Relaxed structures: InGaN2

The Ga and In atoms of InGaN2 were arranged in different patterns on the sites that they share. All patterns used one cell of 16 atoms with 8 of these sites, and the atoms and the lattice relaxed.

InGaN2 (Ima2), relaxed in PBE (VASP):
{"group": "Ima2", "cell": {"a": 6.795, "b": 6.811, "c": 9.589}, "sites": [["Ga", "4a", 0, 0, 0.0023], ["Ga", "4b", 0.25, 0.2473, 0.2504], ["In", "4a", 0, 0, 0.5017], ["In", "4b", 0.25, 0.7496, 0.2513], ["N", "4b", 0.25, 0.0138, 0.8824], ["N", "4b", 0.25, 0.0156, 0.3683], ["N", "8c", 0.0145, 0.2353, 0.1259]]}

InGaN2 (F-43m), relaxed in PBE (VASP):
{"group": "F-43m", "cell": {"a": 9.622}, "sites": [["Ga", "16e", 0.1233, 0.1233, 0.1233], ["In", "16e", 0.1244, 0.1244, 0.6244], ["N", "4c", 0.25, 0.25, 0.25], ["N", "4d", 0.25, 0.25, 0.75], ["N", "24f", 0, 0, 0.2355]]}
